Relaxed structures: SrSi

Films of SrSi with (001) faces were cut to different thicknesses. Each has the bulk's composition, and bare surfaces. The in-plane lattice was held at the bulk's, and all atoms relaxed.

The (001) surface of SrSi (Cmcm), 12.1 Å film, relaxed in PBE (VASP):
12
Lattice="4.8197 0 0 -2.4098 5.6936 0 0 0 23.1191" pbc="T T F"
Sr 2.41 1.466 6.207
Si 2.41 5.001 6.504
Sr 0 4.037 8.402
Si 0 0.64 8.49
Sr 2.41 1.578 10.517
Si 2.41 4.981 10.537
Si 0 0.712 12.583
Sr 0 4.116 12.602
Si 2.41 5.054 14.629
Sr 2.41 1.656 14.717
Si 0 0.693 16.615
Sr 0 4.227 16.912
